Relaxed structures: CuTiN2

In CuTiN2, every Cu atom was replaced by Mg, Mn, Pd or Hg. Each began in the structure of CuTiN2, and the atoms and the lattice relaxed within its symmetry.

PdTiN2 (P63/mmc), held on the lattice of CuTiN2, relaxed in PBEsol (VASP):
{"group": "P6_3/mmc", "cell": {"a": 2.97, "c": 9.86}, "sites": [["N", "4f", "1/3", "2/3", 0.1373], ["Pd", "2a", 0, 0, 0], ["Ti", "2d", "1/3", "2/3", 0.75]]}
